Crystal record: LiTiPdAl (F-43m)

This crystal was derived from LiZrPdAl (F-43m) by replacing Zr by Ti.

Method
We optimised the atoms and lattice with plane-wave r2SCAN in VASP, keeping the symmetry. We then ran the hybrid HSE06 (Quantum ESPRESSO) on the result.

Computing times, on virtual CPUs of a shared Intel Xeon server
Method | k-points | One run
r2SCAN (VASP) | 8×8×8 | not given
MS2 (GPAW) | 8×8×8 | 92 s on 2 CPUs
mTASK (VASP) | 8×8×8 | not given
HSE06 (Quantum ESPRESSO) | 4×4×4 | not given
sX-LDA (VASP) | 4×4×4 | not given
RPA@r2SCAN (VASP) | n/a | not given
One run is the wall time to compute the 4-atom cell from scratch, at fixed geometry with those k-points, plus any analysis of its bands, orbitals and charges, which differs between methods. The RPA's time for a cell covers about twenty starts of its program, on the primitive cell and several k-meshes, which count as one run.

The HSE06 k-mesh misses a band edge, which was reached by a step of 0.11 eV along the r2SCAN bands. A mobility here is the drift mobility that phonons alone allow, with no impurities, defects or alloy disorder; a Hall mobility can be 0.6 to 2 times that. It is from the Boltzmann equation at the r2SCAN geometry, with bands fitted to a separate HSE06 run and spin–orbit coupling added. The phonons and couplings are PBEsol's, as the program for them takes no meta-GGA. The phonons are adjusted to match the speeds of sound and zone-centre vibrations of r2SCAN (VASP), and PBEsol's permittivity is lowered by a rule tuned to measured ones. In tests with r2SCAN the mobility was 0.7 to 1.2 times the highest measured one for the purest crystals (Si, Ge, GaAs and InP). Across 33 crystals this ratio was typically 1.3, as it was with PBEsol, and between 0.8 and 5 in four cases out of five. A change of under about 10% can be numerical. A review of the runs doubts the band gap from MS2 (GPAW), as the run may have ended in a false, metastable or unconverged electronic or spin state. A review of the runs doubts the volume per atom from MS2 (GPAW), as the cell may not be fully relaxed.

Properties
Method | Band gap (eV) | Formation energy (eV/atom) | Volume per atom (Å³) | Electron mobility at 300 K (mean over directions), in cm²/(V s)
r2SCAN | 0.93 | −0.623 | 14.36 | 35.9
HSE06 | 1.12 | n/a | n/a | n/a

In r2SCAN the gap is indirect; the valence edge is mainly Ti d; the conduction edge is mainly Ti d and Pd d. sX-LDA typically makes a semiconductor's gap 0.5 eV too narrow. The hybrid sX-LDA in the program VASP disagrees on the band gap, giving 0.54 eV.

Stability
At 0 K, r2SCAN finds no imaginary vibration at the zone centre. The RPA's numerical error is about 5 meV per atom in a crystal with a clear gap and 15 in one without, or at times three times that, so it doesn't resolve smaller differences. In RPA@r2SCAN (VASP), at the r2SCAN geometry, this crystal's formation energy from the elements is −0.605 eV/atom.

Structure
{"space_group": "F-43m (No. 216)", "abc_angstrom": [6.125, 6.125, 6.125], "angles": [90, 90, 90], "sites": [["Li", "4a", 0, 0, 0], ["Al", "4d", 0.25, 0.25, 0.75], ["Ti", "4c", 0.25, 0.25, 0.25], ["Pd", "4b", 0, 0, 0.5]]}